Crystal record: Ag2GaAlO4 (Pmma)

This crystal was modelled from Cu2GaAlO4 (Pmma; itself made from CuGaO2 by substitution) by replacing Cu by Ag.

How was it computed?
Structure relaxed by r2SCAN in a DFT program. Also run on that structure: the hybrid HSE06.

Computing times, on virtual CPUs of a shared AMD EPYC server
Method | k-points | One run
r2SCAN | 2×8×5 | 88 s on 1 CPU
r2SCAN+D3(BJ)-ATM | 2×8×5 | 45 s on 1 CPU
HSE06 | 1×5×3 | 58 s on 1 CPU
One run is the wall time to compute the 16-atom cell from scratch, at fixed geometry with those k-points, plus any analysis of its bands, orbitals and charges, which differs between methods.

For the thermal conductivity, force constants were fitted to randomly displaced supercells, with k-meshes of their own, for the phonons' Boltzmann equation with three-phonon, four-phonon and isotope scattering. The crystal is perfect, ordered and at its 0 K volume, and conduction and scattering by electrons are left out. With r2SCAN or PBEsol, half of about 90 measured crystals came within a fifth and nine in ten within a factor of 2, not counting the softest and most anharmonic, for which no value is given. A random alloy can conduct several times less than an ordered one, and tens of times less if its masses differ widely. A learned potential lacks long-range dipole forces, and is typically 10 to 25% from DFT.

What does the calculation predict?
Property | r2SCAN | HSE06
Band gap (eV) | 1.52 | 2.44
Formation energy (eV/atom) | −1.797 | n/a
Volume per atom (Å³) | 11.49 | n/a
Mean lattice thermal conductivity at 300 K (W/(m K)) | 22.3 | n/a

In r2SCAN the valence edge is mainly Ag d and O p; the conduction edge is mainly Ag s, O s and Ag d.

What is known of its stability?
At 0 K, r2SCAN finds no imaginary vibration at the zone centre.

Where are the atoms?
data_Ag2GaAlO4
_symmetry_space_group_name_H-M 'Pmma'
_symmetry_Int_Tables_number 51
_cell_length_a 12.336
_cell_length_b 2.93
_cell_length_c 5.086
_cell_angle_alpha 90
_cell_angle_beta 90
_cell_angle_gamma 90
loop_
_atom_site_label
_atom_site_fract_x
_atom_site_fract_y
_atom_site_fract_z
O1 0.0795 0 0.3238
O2 0.5791 0.5 0.1575
Al1 0 0 0
Ag1 0.75 0.5 0.1652
Ag2 0.25 0 0.3318
Ga1 0 0.5 0.5